Relaxed structures: In3AlN4

In In3AlN4, every In atom was replaced by Sc, Ga or Y. Each began in the structure of In3AlN4, and the atoms and the lattice relaxed within its symmetry.

Sc3AlN4 (Pm), relaxed in r2SCAN:
{"group": "Pm", "cell": {"a": 4.493, "b": 3.561, "c": 6.291, "beta": 90.04}, "sites": [["Al", "1a", 0.5314, 0, 0.6635], ["N", "1a", 0.0911, 0, 0.6672], ["N", "1a", 0.5648, 0, 0.3536], ["N", "1b", 0.063, 0.5, 0.1648], ["N", "1b", 0.5666, 0.5, 0.8142], ["Sc", "1a", 0.0545, 0, 0.3432], ["Sc", "1b", 0.0525, 0.5, 0.8273], ["Sc", "1b", 0.5561, 0.5, 0.166]]}

Sc3AlN4 (Pm), relaxed in PBEsol:
{"group": "Pm", "cell": {"a": 4.434, "b": 3.554, "c": 6.283, "beta": 90.03}, "sites": [["Al", "1a", 0.5404, 0, 0.6638], ["N", "1a", 0.0821, 0, 0.667], ["N", "1a", 0.5632, 0, 0.3519], ["N", "1b", 0.0621, 0.5, 0.1648], ["N", "1b", 0.5643, 0.5, 0.8162], ["Sc", "1a", 0.0561, 0, 0.3428], ["Sc", "1b", 0.0548, 0.5, 0.8278], ["Sc", "1b", 0.557, 0.5, 0.1656]]}

Sc3AlN4 (Pm), relaxed in r2SCAN+D3(BJ):
{"group": "Pm", "cell": {"a": 4.469, "b": 3.548, "c": 6.276, "beta": 90.04}, "sites": [["Al", "1a", 0.5334, 0, 0.6637], ["N", "1a", 0.0889, 0, 0.6672], ["N", "1a", 0.5644, 0, 0.3537], ["N", "1b", 0.0627, 0.5, 0.1647], ["N", "1b", 0.5659, 0.5, 0.8143], ["Sc", "1a", 0.0551, 0, 0.3433], ["Sc", "1b", 0.0531, 0.5, 0.8274], ["Sc", "1b", 0.5565, 0.5, 0.1658]]}

Ga3AlN4 (Pm), relaxed in r2SCAN:
{"group": "Pm", "cell": {"a": 5.139, "b": 3.163, "c": 5.477, "beta": 90.04}, "sites": [["Al", "1a", 0.4996, 0, 0.6673], ["Ga", "1a", 0.9982, 0, 0.3351], ["Ga", "1b", 0.4989, 0.5, 0.1662], ["Ga", "1b", 0.9983, 0.5, 0.8315], ["N", "1a", 0.1308, 0, 0.6673], ["N", "1a", 0.6185, 0, 0.3406], ["N", "1b", 0.1193, 0.5, 0.1662], ["N", "1b", 0.6164, 0.5, 0.8259]]}

Ga3AlN4 (Pm), relaxed in r2SCAN+D3(BJ):
{"group": "Pm", "cell": {"a": 5.123, "b": 3.154, "c": 5.461, "beta": 90.04}, "sites": [["Al", "1a", 0.4997, 0, 0.6673], ["Ga", "1a", 0.9982, 0, 0.3351], ["Ga", "1b", 0.4989, 0.5, 0.1662], ["Ga", "1b", 0.9983, 0.5, 0.8314], ["N", "1a", 0.1309, 0, 0.6673], ["N", "1a", 0.6184, 0, 0.3406], ["N", "1b", 0.1192, 0.5, 0.1662], ["N", "1b", 0.6164, 0.5, 0.8259]]}

Y3AlN4 (Pm), relaxed in r2SCAN:
{"group": "Pm", "cell": {"a": 5.09, "b": 3.725, "c": 6.611, "beta": 90.04}, "sites": [["Al", "1a", 0.5048, 0, 0.3423], ["N", "1a", 0.1395, 0, 0.3304], ["N", "1a", 0.5731, 0, 0.6344], ["N", "1b", 0.0756, 0.5, 0.8344], ["N", "1b", 0.5776, 0.5, 0.1987], ["Y", "1a", 0.0354, 0, 0.6499], ["Y", "1b", 0.038, 0.5, 0.1755], ["Y", "1b", 0.536, 0.5, 0.8344]]}

Y3AlN4 (Pm), relaxed in PBEsol:
{"group": "Pm", "cell": {"a": 5.018, "b": 3.71, "c": 6.599, "beta": 90.03}, "sites": [["Al", "1a", 0.5087, 0, 0.3414], ["N", "1a", 0.1358, 0, 0.3305], ["N", "1a", 0.5715, 0, 0.6361], ["N", "1b", 0.0739, 0.5, 0.8348], ["N", "1b", 0.5758, 0.5, 0.1968], ["Y", "1a", 0.0372, 0, 0.6502], ["Y", "1b", 0.0393, 0.5, 0.1751], ["Y", "1b", 0.5378, 0.5, 0.8351]]}

Y3AlN4 (Pm), relaxed in r2SCAN+D3(BJ):
{"group": "Pm", "cell": {"a": 5.058, "b": 3.713, "c": 6.604, "beta": 90.03}, "sites": [["Al", "1a", 0.5057, 0, 0.342], ["N", "1a", 0.1386, 0, 0.3303], ["N", "1a", 0.5722, 0, 0.6343], ["N", "1b", 0.0742, 0.5, 0.8347], ["N", "1b", 0.5768, 0.5, 0.1988], ["Y", "1a", 0.0365, 0, 0.6497], ["Y", "1b", 0.0386, 0.5, 0.1754], ["Y", "1b", 0.5375, 0.5, 0.8348]]}

Sc3AlN4 (Pm), held on the lattice of In3AlN4, relaxed in r2SCAN:
{"group": "Pm", "cell": {"a": 5.553, "b": 3.415, "c": 5.971, "beta": 90.26}, "sites": [["Al", "1a", 0.4976, 0, 0.6635], ["N", "1a", 0.1461, 0, 0.6673], ["N", "1a", 0.6087, 0, 0.3527], ["N", "1b", 0.1111, 0.5, 0.1662], ["N", "1b", 0.6071, 0.5, 0.8143], ["Sc", "1a", 0.0017, 0, 0.3407], ["Sc", "1b", 0.0083, 0.5, 0.8278], ["Sc", "1b", 0.4994, 0.5, 0.1675]]}

Sc3AlN4 (Pm), held on the lattice of In3AlN4, relaxed in PBEsol:
{"group": "Pm", "cell": {"a": 5.547, "b": 3.413, "c": 5.953, "beta": 90.24}, "sites": [["Al", "1a", 0.498, 0, 0.6639], ["N", "1a", 0.1442, 0, 0.6674], ["N", "1a", 0.6095, 0, 0.3509], ["N", "1b", 0.1117, 0.5, 0.1664], ["N", "1b", 0.6079, 0.5, 0.8158], ["Sc", "1a", 0.0017, 0, 0.3401], ["Sc", "1b", 0.008, 0.5, 0.828], ["Sc", "1b", 0.4992, 0.5, 0.1675]]}

Sc3AlN4 (Pm), held on the lattice of In3AlN4, relaxed in r2SCAN+D3(BJ):
{"group": "Pm", "cell": {"a": 5.535, "b": 3.406, "c": 5.952, "beta": 90.25}, "sites": [["Al", "1a", 0.4979, 0, 0.6636], ["N", "1a", 0.1462, 0, 0.6674], ["N", "1a", 0.6086, 0, 0.3527], ["N", "1b", 0.1109, 0.5, 0.1662], ["N", "1b", 0.6071, 0.5, 0.8141], ["Sc", "1a", 0.0016, 0, 0.3408], ["Sc", "1b", 0.0082, 0.5, 0.8277], ["Sc", "1b", 0.4994, 0.5, 0.1674]]}
